Tetragonal Pb2CrN2 from first principles

This crystal was built from Pb2MnN2 (I4mm; itself made from Sr2NiN2 by substitution) by replacing Mn by Cr.

Structure relaxed by rev-vdW-DF2 in the program VASP.

Computing times, on virtual CPUs of a shared server
Method | k-points | One run
rev-vdW-DF2 (VASP) | 11×11×11 | 4 min on 8 CPUs
r2SCAN+rVV10 (VASP) | 11×11×11 | 13 min on 4 CPUs
One run is the wall time to compute the 5-atom cell from scratch, at fixed geometry with those k-points, plus any analysis of its bands, orbitals and charges, which differs between methods.

A machine-learned potential finds that this structure, once disturbed, distorts and gains at least 270 meV per atom. The density of states is a broadened average over interpolated bands, and can be 20% or more from the value at the Fermi level itself. The spins were started parallel, and another order may lie lower.

The crystal is tetragonal (I4/mmm). Its primitive cell in extended XYZ format, in Å:
5
Lattice="0 -3.5721 0 -3.5721 0 0 1.786 -1.786 -7.6183" pbc="T T T"
N 0 -3.572 -1.696
N -1.786 -1.786 -5.753
Cr -1.786 -1.786 -7.534
Pb -1.786 -1.786 -2.163
Pb 0 -3.572 -5.287

Formation energy (eV/atom): rev-vdW-DF2 gives 0.531
Spin moment per atom (μB): rev-vdW-DF2 gives 0.40
Volume per atom (Å³): rev-vdW-DF2 gives 19.44
Density of states at E_F (states/eV per atom): rev-vdW-DF2 gives 0.36

It has no band gap in rev-vdW-DF2, and the states at the Fermi level are mainly Cr d. Local-orbital LDA in the program CP2K disagrees on the density of states at E_F, giving 0.85 states/eV per atom.

In rev-vdW-DF2 it is unstable against its elements.